Relaxed structures: MnCo2Ge

In MnCo2Ge, one Mn atom in 8 was replaced by Fe, Cu or Re. All runs used one cell of 32 atoms, in which the atoms and the lattice relaxed.

Fe substituting for Mn in MnCo2Ge (Fm-3m), 1 in 8, spin-polarized, relaxed in r2SCAN:
{"group": "Fm-3m", "cell": {"a": 11.373}, "sites": [["Co", "32f", 0.1236, 0.1236, 0.1236], ["Co", "32f", 0.1252, 0.1252, 0.3748], ["Fe", "4a", 0, 0, 0], ["Ge", "8c", 0.25, 0.25, 0.25], ["Ge", "24e", 0, 0, 0.2515], ["Mn", "4b", 0, 0, 0.5], ["Mn", "24d", 0, 0.25, 0.25]]}

Fe substituting for Mn in MnCo2Ge (Fm-3m), 1 in 8, spin-polarized, relaxed in PBEsol:
{"group": "Fm-3m", "cell": {"a": 11.311}, "sites": [["Co", "32f", 0.1237, 0.1237, 0.1237], ["Co", "32f", 0.1252, 0.1252, 0.3748], ["Fe", "4a", 0, 0, 0], ["Ge", "8c", 0.25, 0.25, 0.25], ["Ge", "24e", 0, 0, 0.2514], ["Mn", "4b", 0, 0, 0.5], ["Mn", "24d", 0, 0.25, 0.25]]}

Cu substituting for Mn in MnCo2Ge (Fm-3m), 1 in 8, spin-polarized, relaxed in r2SCAN:
{"group": "Fm-3m", "cell": {"a": 11.392}, "sites": [["Co", "32f", 0.1228, 0.1228, 0.1228], ["Co", "32f", 0.1253, 0.1253, 0.3747], ["Cu", "4a", 0, 0, 0], ["Ge", "8c", 0.25, 0.25, 0.25], ["Ge", "24e", 0, 0, 0.2529], ["Mn", "4b", 0, 0, 0.5], ["Mn", "24d", 0, 0.25, 0.25]]}

Cu substituting for Mn in MnCo2Ge (Fm-3m), 1 in 8, spin-polarized, relaxed in PBEsol:
{"group": "Fm-3m", "cell": {"a": 11.286}, "sites": [["Co", "32f", 0.1248, 0.1248, 0.3752], ["Co", "32f", 0.1263, 0.1263, 0.1263], ["Cu", "4a", 0, 0, 0], ["Ge", "8c", 0.25, 0.25, 0.25], ["Ge", "24e", 0, 0, 0.2488], ["Mn", "4b", 0, 0, 0.5], ["Mn", "24d", 0, 0.25, 0.25]]}

Re substituting for Mn in MnCo2Ge (Fm-3m), 1 in 8, spin-polarized, relaxed in r2SCAN:
{"group": "Fm-3m", "cell": {"a": 11.429}, "sites": [["Co", "32f", 0.1249, 0.1249, 0.1249], ["Co", "32f", 0.1251, 0.1251, 0.3749], ["Ge", "8c", 0.25, 0.25, 0.25], ["Ge", "24e", 0, 0, 0.2527], ["Mn", "4b", 0, 0, 0.5], ["Mn", "24d", 0, 0.25, 0.25], ["Re", "4a", 0, 0, 0]]}

Re substituting for Mn in MnCo2Ge (Fm-3m), 1 in 8, spin-polarized, relaxed in PBEsol:
{"group": "Fm-3m", "cell": {"a": 11.366}, "sites": [["Co", "32f", 0.1251, 0.1251, 0.3749], ["Co", "32f", 0.1255, 0.1255, 0.1255], ["Ge", "8c", 0.25, 0.25, 0.25], ["Ge", "24e", 0, 0, 0.2523], ["Mn", "4b", 0, 0, 0.5], ["Mn", "24d", 0, 0.25, 0.25], ["Re", "4a", 0, 0, 0]]}
